Relaxed structures: KLuSe2

Biaxial strain was applied to KLuSe2 in the (10-10) plane. Positive strain is tensile. Indices refer to the conventional cell of the ordered crystal (P-3m1). The atoms and the rest of the lattice relaxed, so that the only stress is the imposed one.

KLuSe2 (P-3m1), relaxed in r2SCAN+D3(BJ)-ATM+SOC:
{"group": "P-3m1", "cell": {"a": 4.063, "c": 7.76}, "sites": [["K", "1a", 0, 0, 0], ["Lu", "1b", 0, 0, 0.5], ["Se", "2d", "1/3", "2/3", 0.2983]]}

KLuSe2 (P-3m1), -2% biaxial strain in the (10-10) plane, relaxed in r2SCAN:
{"group": "C2/m", "cell": {"a": 7.158, "b": 4.005, "c": 7.651, "beta": 90.37}, "sites": [["K", "2a", 0, 0, 0], ["Lu", "2c", 0, 0, 0.5], ["Se", "4i", 0.1703, 0.5, 0.7032]]}

KLuSe2 (P-3m1), -2% biaxial strain in the (10-10) plane, relaxed in PBEsol:
{"group": "C2/m", "cell": {"a": 7.083, "b": 3.96, "c": 7.594, "beta": 90.36}, "sites": [["K", "2a", 0, 0, 0], ["Lu", "2c", 0, 0, 0.5], ["Se", "4i", 0.1706, 0.5, 0.7041]]}

KLuSe2 (P-3m1), -2% biaxial strain in the (10-10) plane, relaxed in r2SCAN+D3(BJ)-ATM+SOC:
{"group": "C2/m", "cell": {"a": 7.12, "b": 3.981, "c": 7.605, "beta": 90.37}, "sites": [["K", "2a", 0, 0, 0], ["Lu", "2c", 0, 0, 0.5], ["Se", "4i", 0.1705, 0.5, 0.7044]]}

KLuSe2 (P-3m1), -1% biaxial strain in the (10-10) plane, relaxed in r2SCAN:
{"group": "C2/m", "cell": {"a": 7.117, "b": 4.045, "c": 7.729, "beta": 90.18}, "sites": [["K", "2a", 0, 0, 0], ["Lu", "2c", 0, 0, 0.5], ["Se", "4i", 0.1685, 0.5, 0.7018]]}

KLuSe2 (P-3m1), -1% biaxial strain in the (10-10) plane, relaxed in PBEsol:
{"group": "C2/m", "cell": {"a": 7.04, "b": 4.0, "c": 7.672, "beta": 90.17}, "sites": [["K", "2a", 0, 0, 0], ["Lu", "2c", 0, 0, 0.5], ["Se", "4i", 0.1686, 0.5, 0.7028]]}

KLuSe2 (P-3m1), -1% biaxial strain in the (10-10) plane, relaxed in r2SCAN+D3(BJ)-ATM+SOC:
{"group": "C2/m", "cell": {"a": 7.077, "b": 4.022, "c": 7.683, "beta": 90.18}, "sites": [["K", "2a", 0, 0, 0], ["Lu", "2c", 0, 0, 0.5], ["Se", "4i", 0.1685, 0.5, 0.7031]]}

KLuSe2 (P-3m1), +1% biaxial strain in the (10-10) plane, relaxed in r2SCAN:
{"group": "C2/m", "cell": {"a": 7.04, "b": 4.127, "c": 7.885, "beta": 90.18}, "sites": [["K", "2a", 0, 0, 0], ["Lu", "2c", 0, 0, 0.5], ["Se", "4i", 0.1649, 0.5, 0.301]]}

KLuSe2 (P-3m1), +1% biaxial strain in the (10-10) plane, relaxed in PBEsol:
{"group": "C2/m", "cell": {"a": 6.959, "b": 4.081, "c": 7.827, "beta": 90.16}, "sites": [["K", "2a", 0, 0, 0], ["Lu", "2c", 0, 0, 0.5], ["Se", "4i", 0.1648, 0.5, 0.3001]]}

KLuSe2 (P-3m1), +1% biaxial strain in the (10-10) plane, relaxed in r2SCAN+D3(BJ)-ATM+SOC:
{"group": "C2/m", "cell": {"a": 6.998, "b": 4.103, "c": 7.838, "beta": 90.18}, "sites": [["K", "2a", 0, 0, 0], ["Lu", "2c", 0, 0, 0.5], ["Se", "4i", 0.1648, 0.5, 0.2997]]}

KLuSe2 (P-3m1), +2% biaxial strain in the (10-10) plane, relaxed in r2SCAN:
{"group": "C2/m", "cell": {"a": 7.005, "b": 4.168, "c": 7.963, "beta": 90.35}, "sites": [["K", "2a", 0, 0, 0], ["Lu", "2c", 0, 0, 0.5], ["Se", "4i", 0.1632, 0.5, 0.3024]]}

KLuSe2 (P-3m1), +2% biaxial strain in the (10-10) plane, relaxed in PBEsol:
{"group": "C2/m", "cell": {"a": 6.921, "b": 4.121, "c": 7.905, "beta": 90.32}, "sites": [["K", "2a", 0, 0, 0], ["Lu", "2c", 0, 0, 0.5], ["Se", "4i", 0.1629, 0.5, 0.3015]]}

KLuSe2 (P-3m1), +2% biaxial strain in the (10-10) plane, relaxed in r2SCAN+D3(BJ)-ATM+SOC:
{"group": "C2/m", "cell": {"a": 6.961, "b": 4.144, "c": 7.916, "beta": 90.36}, "sites": [["K", "2a", 0, 0, 0], ["Lu", "2c", 0, 0, 0.5], ["Se", "4i", 0.163, 0.5, 0.3011]]}

KLuSe2 (P-3m1), +2% biaxial strain in the (10-10) plane, other dimensions held, relaxed in r2SCAN:
{"group": "C2/m", "cell": {"a": 7.078, "b": 4.168, "c": 7.963, "beta": 90.0}, "sites": [["K", "2a", 0, 0, 0], ["Lu", "2c", 0, 0, 0.5], ["Se", "4i", 0.1652, 0.5, 0.3032]]}

KLuSe2 (P-3m1), +2% biaxial strain in the (10-10) plane, other dimensions held, relaxed in PBEsol:
{"group": "C2/m", "cell": {"a": 6.998, "b": 4.121, "c": 7.904, "beta": 90.0}, "sites": [["K", "2a", 0, 0, 0], ["Lu", "2c", 0, 0, 0.5], ["Se", "4i", 0.165, 0.5, 0.3024]]}

KLuSe2 (P-3m1), +2% biaxial strain in the (10-10) plane, other dimensions held, relaxed in r2SCAN+D3(BJ)-ATM+SOC:
{"group": "C2/m", "cell": {"a": 7.037, "b": 4.144, "c": 7.915, "beta": 90.0}, "sites": [["K", "2a", 0, 0, 0], ["Lu", "2c", 0, 0, 0.5], ["Se", "4i", 0.1651, 0.5, 0.3019]]}
